Computed properties of C6H18F2N2Pd (C2/m)

C6H18F2N2Pd was modelled from C6H18Cl2N2Pd (C2/m) by replacing Cl by F.

How was it computed?
Our DFT code relaxed the cell in r2SCAN+rVV10, with our DFT code's soft PAW datasets, plane waves to 500 eV, Gaussian smearing of 0.02 eV. That geometry also served for the hybrid HSE06 (VASP).

Computing times, on virtual CPUs of a shared AMD EPYC server
Method | k-points | One run
r2SCAN+rVV10 (our DFT code) | 3×3×3 | 27 s on 1 CPU
r2SCAN+rVV10 (VASP) | 3×3×3 | not given
HSE12s (our DFT code) | 2×2×2 | 32 s on 1 CPU
HSE06 (VASP) | 2×2×2 | not given
HSE06+BSE (VASP) | 5×5×4 | not given
One run is the wall time to compute the 29-atom cell from scratch, at fixed geometry with those k-points, plus any analysis of its bands, orbitals and charges, which differs between methods. The time of a method with +BSE in its name includes its semilocal bands and screening, but not the run whose gap it borrows.

A machine-learned potential finds that this structure, once disturbed, distorts and gains at least 15 meV per atom. The formation energy's elemental references include diamond-cubic C.

Where are the atoms?
{"space_group": "C2/m (No. 12)", "abc_angstrom": [8.199, 7.318, 7.28], "angles": [90, 95.36, 90], "sites": [["H", "8j", 0.2116, 0.3898, 0.0838], ["H", "8j", 0.0973, 0.1203, 0.6425], ["H", "8j", 0.1036, 0.3807, 0.3992], ["H", "4i", 0.368, 0, 0.2721], ["H", "8j", 0.1903, 0.1196, 0.3186], ["C", "4i", 0.1735, 0, 0.6761], ["C", "4i", 0.32, 0, 0.5631], ["C", "4i", 0.2656, 0, 0.3574], ["N", "4i", 0.7846, 0, 0.1224], ["F", "4g", 0, 0.2712, 0], ["Pd", "2a", 0, 0, 0]]}

What does the calculation predict?
Property | Method and value
Band gap (eV) | r2SCAN+rVV10 gives 2.67, HSE06 gives 4.35
Formation energy (eV/atom) | r2SCAN+rVV10 gives −0.401
Volume per atom (Å³) | r2SCAN+rVV10 gives 7.50

In r2SCAN+rVV10 the gap is nearly direct; the valence edge is mainly Pd d. GLLB-SC in the program GPAW has no result, as it didn't converge within the allowed steps. TASK in the program GPAW has no result, as it didn't converge within the allowed steps. Excitons were added by the Bethe-Salpeter equation (HSE06+BSE, in VASP), on r2SCAN bands moved rigidly to the gap of HSE06. In tests, such excitons' binding energies lay 10 to 90% above those of published calculations. The ions are held still. In a polar crystal their screening weakens the real binding, at times severalfold if it is well under 1 eV. In HSE06+BSE, the lowest direct exciton's binding energy is 3.79 eV. The binding energy counts from the smallest direct gap, and that exciton is dark or weak.